Relaxed structures: ZrTiPt2Si2

In ZrTiPt2Si2, every Pt atom was replaced by Ni or Pd. Each began in the structure of ZrTiPt2Si2, and the atoms and the lattice relaxed within its symmetry.

ZrTiPt2Si2 (P-4m2), relaxed in HSE06 (VASP):
{"group": "P-4m2", "cell": {"a": 4.22, "c": 5.965}, "sites": [["Pt", "2g", 0, 0.5, 0.7629], ["Si", "1a", 0, 0, 0], ["Si", "1c", 0.5, 0.5, 0.5], ["Ti", "1b", 0.5, 0.5, 0], ["Zr", "1d", 0, 0, 0.5]]}

ZrTiPt2Si2 (P-4m2), relaxed in PBEsol (VASP):
{"group": "P-4m2", "cell": {"a": 4.212, "c": 5.965}, "sites": [["Pt", "2g", 0, 0.5, 0.7625], ["Si", "1a", 0, 0, 0], ["Si", "1c", 0.5, 0.5, 0.5], ["Ti", "1b", 0.5, 0.5, 0], ["Zr", "1d", 0, 0, 0.5]]}

ZrTiPt2Si2 (P-4m2), relaxed in N12 (VASP):
{"group": "P-4m2", "cell": {"a": 4.195, "c": 5.941}, "sites": [["Pt", "2g", 0, 0.5, 0.7634], ["Si", "1a", 0, 0, 0], ["Si", "1c", 0.5, 0.5, 0.5], ["Ti", "1b", 0.5, 0.5, 0], ["Zr", "1d", 0, 0, 0.5]]}

ZrTiPt2Si2 (P-4m2), relaxed in rSCAN (GPAW):
{"group": "P-4m2", "cell": {"a": 4.234, "c": 5.995}, "sites": [["Pt", "2g", 0, 0.5, 0.7623], ["Si", "1a", 0, 0, 0], ["Si", "1c", 0.5, 0.5, 0.5], ["Ti", "1b", 0.5, 0.5, 0], ["Zr", "1d", 0, 0, 0.5]]}

ZrTiNi2Si2 (P-4m2), relaxed in PBEsol (VASP):
{"group": "P-4m2", "cell": {"a": 3.991, "c": 5.646}, "sites": [["Ni", "2g", 0, 0.5, 0.7624], ["Si", "1a", 0, 0, 0], ["Si", "1c", 0.5, 0.5, 0.5], ["Ti", "1b", 0.5, 0.5, 0], ["Zr", "1d", 0, 0, 0.5]]}

ZrTiNi2Si2 (P-4m2), relaxed in r2SCAN (VASP):
{"group": "P-4m2", "cell": {"a": 4.012, "c": 5.676}, "sites": [["Ni", "2g", 0, 0.5, 0.7625], ["Si", "1a", 0, 0, 0], ["Si", "1c", 0.5, 0.5, 0.5], ["Ti", "1b", 0.5, 0.5, 0], ["Zr", "1d", 0, 0, 0.5]]}

ZrTiNi2Si2 (P-4m2), relaxed in N12 (VASP):
{"group": "P-4m2", "cell": {"a": 3.974, "c": 5.618}, "sites": [["Ni", "2g", 0, 0.5, 0.7634], ["Si", "1a", 0, 0, 0], ["Si", "1c", 0.5, 0.5, 0.5], ["Ti", "1b", 0.5, 0.5, 0], ["Zr", "1d", 0, 0, 0.5]]}

ZrTiPd2Si2 (P-4m2), relaxed in PBEsol (VASP):
{"group": "P-4m2", "cell": {"a": 4.19, "c": 5.933}, "sites": [["Pd", "2g", 0, 0.5, 0.7622], ["Si", "1a", 0, 0, 0], ["Si", "1c", 0.5, 0.5, 0.5], ["Ti", "1b", 0.5, 0.5, 0], ["Zr", "1d", 0, 0, 0.5]]}

ZrTiPd2Si2 (P-4m2), relaxed in r2SCAN (VASP):
{"group": "P-4m2", "cell": {"a": 4.218, "c": 5.97}, "sites": [["Pd", "2g", 0, 0.5, 0.7624], ["Si", "1a", 0, 0, 0], ["Si", "1c", 0.5, 0.5, 0.5], ["Ti", "1b", 0.5, 0.5, 0], ["Zr", "1d", 0, 0, 0.5]]}

ZrTiPd2Si2 (P-4m2), relaxed in N12 (VASP):
{"group": "P-4m2", "cell": {"a": 4.175, "c": 5.912}, "sites": [["Pd", "2g", 0, 0.5, 0.7635], ["Si", "1a", 0, 0, 0], ["Si", "1c", 0.5, 0.5, 0.5], ["Ti", "1b", 0.5, 0.5, 0], ["Zr", "1d", 0, 0, 0.5]]}

ZrTiPd2Si2 (P-4m2), relaxed in rSCAN (GPAW):
{"group": "P-4m2", "cell": {"a": 4.215, "c": 5.967}, "sites": [["Pd", "2g", 0, 0.5, 0.7623], ["Si", "1a", 0, 0, 0], ["Si", "1c", 0.5, 0.5, 0.5], ["Ti", "1b", 0.5, 0.5, 0], ["Zr", "1d", 0, 0, 0.5]]}

ZrTiNi2Si2 (P-4m2), held on the lattice of ZrTiPt2Si2, relaxed in HSE06 (VASP):
{"group": "P-4m2", "cell": {"a": 4.22, "c": 5.966}, "sites": [["Ni", "2g", 0, 0.5, 0.7626], ["Si", "1a", 0, 0, 0], ["Si", "1c", 0.5, 0.5, 0.5], ["Ti", "1b", 0.5, 0.5, 0], ["Zr", "1d", 0, 0, 0.5]]}

ZrTiNi2Si2 (P-4m2), held on the lattice of ZrTiPt2Si2, relaxed in PBEsol (VASP):
{"group": "P-4m2", "cell": {"a": 4.212, "c": 5.965}, "sites": [["Ni", "2g", 0, 0.5, 0.7617], ["Si", "1a", 0, 0, 0], ["Si", "1c", 0.5, 0.5, 0.5], ["Ti", "1b", 0.5, 0.5, 0], ["Zr", "1d", 0, 0, 0.5]]}

ZrTiNi2Si2 (P-4m2), held on the lattice of ZrTiPt2Si2, relaxed in r2SCAN (VASP):
{"group": "P-4m2", "cell": {"a": 4.236, "c": 5.997}, "sites": [["Ni", "2g", 0, 0.5, 0.7621], ["Si", "1a", 0, 0, 0], ["Si", "1c", 0.5, 0.5, 0.5], ["Ti", "1b", 0.5, 0.5, 0], ["Zr", "1d", 0, 0, 0.5]]}

ZrTiNi2Si2 (P-4m2), held on the lattice of ZrTiPt2Si2, relaxed in N12 (VASP):
{"group": "P-4m2", "cell": {"a": 4.195, "c": 5.94}, "sites": [["Ni", "2g", 0, 0.5, 0.7627], ["Si", "1a", 0, 0, 0], ["Si", "1c", 0.5, 0.5, 0.5], ["Ti", "1b", 0.5, 0.5, 0], ["Zr", "1d", 0, 0, 0.5]]}
